Relaxed structures: Fe2AsBr

In Fe2AsBr, the spins of the Fe atoms were started parallel, alternating in sign from one plane of Fe to the next, or absent. Indices refer to the conventional cell of the ordered crystal (P-6m2). The atoms, the lattice and the sizes of the moments relaxed in each state.

Fe2AsBr (started in P-6m2), spins alternating (10-10) planes, relaxed in PBEsol (GPAW):
{"group": "Amm2", "cell": {"a": 6.012, "b": 3.753, "c": 6.163}, "sites": [["As", "2a", 0, 0, 0.6677], ["Br", "2b", 0.5, 0, 0.32], ["Fe", "4c", 0.1903, 0, 0.0062]]}

Fe2AsBr (P-6m2), no spin, relaxed in PBEsol (GPAW) (doubtful):
{"group": "P-6m2", "cell": {"a": 3.504, "c": 5.552}, "sites": [["As", "1a", 0, 0, 0], ["Br", "1d", "1/3", "2/3", 0.5], ["Fe", "2i", "2/3", "1/3", 0.218]]}
